Relaxed structures: Ba2Zn2AsSbF2

In Ba2Zn2AsSbF2, every Zn atom was replaced by Mg, Cu, Cd or Hg. Each began in the structure of Ba2Zn2AsSbF2, and the atoms and the lattice relaxed within its symmetry.

Ba2Zn2AsSbF2 (P4mm), relaxed in r2SCAN (GPAW):
{"group": "P4mm", "cell": {"a": 4.339, "c": 9.791}, "sites": [["As", "1b", 0.5, 0.5, 0.8284], ["Ba", "1a", 0, 0, 0.0026], ["Ba", "1b", 0.5, 0.5, 0.3158], ["F", "2c", 0, 0.5, 0.1607], ["Sb", "1a", 0, 0, 0.5115], ["Zn", "2c", 0, 0.5, 0.6786]]}

Ba2Mg2AsSbF2 (P4mm), relaxed in r2SCAN (GPAW):
{"group": "P4mm", "cell": {"a": 4.501, "c": 9.836}, "sites": [["As", "1b", 0.5, 0.5, 0.8321], ["Ba", "1a", 0, 0, 0.0164], ["Ba", "1b", 0.5, 0.5, 0.3104], ["F", "2c", 0, 0.5, 0.1617], ["Mg", "2c", 0, 0.5, 0.6777], ["Sb", "1a", 0, 0, 0.4994]]}

Ba2Cu2AsSbF2 (P4mm), relaxed in r2SCAN (GPAW):
{"group": "P4mm", "cell": {"a": 4.345, "c": 9.277}, "sites": [["As", "1b", 0.5, 0.5, 0.8077], ["Ba", "1a", 0, 0, 0.9925], ["Ba", "1b", 0.5, 0.5, 0.3226], ["Cu", "2c", 0, 0.5, 0.6827], ["F", "2c", 0, 0.5, 0.1605], ["Sb", "1a", 0, 0, 0.5277]]}

Ba2Cd2AsSbF2 (P4mm), relaxed in r2SCAN (GPAW):
{"group": "P4mm", "cell": {"a": 4.515, "c": 9.805}, "sites": [["As", "1b", 0.5, 0.5, 0.8484], ["Ba", "1a", 0, 0, 0.013], ["Ba", "1b", 0.5, 0.5, 0.3072], ["Cd", "2c", 0, 0.5, 0.6781], ["F", "2c", 0, 0.5, 0.1609], ["Sb", "1a", 0, 0, 0.4903]]}

Ba2Hg2AsSbF2 (P4mm), relaxed in r2SCAN (GPAW):
{"group": "P4mm", "cell": {"a": 4.58, "c": 9.545}, "sites": [["As", "1b", 0.5, 0.5, 0.8557], ["Ba", "1a", 0, 0, 0.0105], ["Ba", "1b", 0.5, 0.5, 0.3059], ["F", "2c", 0, 0.5, 0.163], ["Hg", "2c", 0, 0.5, 0.6771], ["Sb", "1a", 0, 0, 0.4844]]}

Ba2Cd2AsSbF2 (P4mm), held on the lattice of Ba2Zn2AsSbF2, relaxed in PBEsol (VASP):
{"group": "P4mm", "cell": {"a": 4.302, "c": 9.501}, "sites": [["As", "1b", 0.5, 0.5, 0.857], ["Ba", "1a", 0, 0, 0.0078], ["Ba", "1b", 0.5, 0.5, 0.3115], ["Cd", "2c", 0, 0.5, 0.6782], ["F", "2c", 0, 0.5, 0.1611], ["Sb", "1a", 0, 0, 0.4819]]}

Ba2Cd2AsSbF2 (P4mm), held on the lattice of Ba2Zn2AsSbF2, relaxed in r2SCAN (GPAW):
{"group": "P4mm", "cell": {"a": 4.341, "c": 9.772}, "sites": [["As", "1b", 0.5, 0.5, 0.8518], ["Ba", "1a", 0, 0, 0.0085], ["Ba", "1b", 0.5, 0.5, 0.3111], ["Cd", "2c", 0, 0.5, 0.6782], ["F", "2c", 0, 0.5, 0.1609], ["Sb", "1a", 0, 0, 0.4872]]}
